Monoclinic YLu3Co4 from first principles

This crystal was modelled from YCo (Cmcm) by replacing 75% of the Y by Lu in an ordered pattern.

How was it computed?
Structure relaxed by r2SCAN in our DFT code. Relaxed separately: PBEsol (our DFT code) and the machine-learned potential SevenNet-l3i5.

Computing times, on virtual CPUs of a shared AMD EPYC server
Method | k-points | One run
r2SCAN (our DFT code) | 7×7×7 | 4.2 min on 1 CPU
PBEsol (our DFT code) | 7×7×7 | 2.7 min on 1 CPU
MS-B86bl (VASP) | 7×7×7 | not given
SevenNet-l3i5 | n/a | under 1 s on 1 CPU
One run is the wall time to compute the 8-atom cell from scratch, at fixed geometry with those k-points, plus any analysis of its bands, orbitals and charges, which differs between methods.

The properties listed below are for a state with no moment on Co. The density of states is a broadened average over interpolated bands, and can be 20% or more from the value at the Fermi level itself.

What does the calculation predict?
Property | r2SCAN | PBEsol | SevenNet-l3i5
Formation energy (eV/atom) | −0.088 | −0.225 | −0.306
Volume per atom (Å³) | 18.82 | 18.13 | 18.74
Bulk modulus (GPa) | n/a | 87 | 72
Density of states within 0.4 eV of E_F (states/eV per atom) | 1.01 | 1.10 | n/a
Shear modulus (GPa) | n/a | 38 | 16
Debye temperature from elasticity (K) | n/a | 249 | 168

It has no band gap in r2SCAN, and the states at the Fermi level are mainly Co d.

What is known of its stability?
At 0 K, r2SCAN finds no imaginary vibration at the zone centre. Its r2SCAN energy of mixing from YCo and LuCo in the Cmcm structure is +3 meV/atom.

Where are the atoms?
data_YLu3Co4
_symmetry_space_group_name_H-M 'Cm'
_symmetry_Int_Tables_number 8
_cell_length_a 8.028
_cell_length_b 7.589
_cell_length_c 5.333
_cell_angle_alpha 90
_cell_angle_beta 112.07
_cell_angle_gamma 90
loop_
_atom_site_label
_atom_site_fract_x
_atom_site_fract_y
_atom_site_fract_z
Co1 0.6577 0 0.1195
Co2 0.1488 0 0.108
Co3 0.0982 0.2513 0.8924
Lu1 0.8013 0 0.7077
Y1 0.3016 0 0.7035
Lu2 0.4471 0.2511 0.2882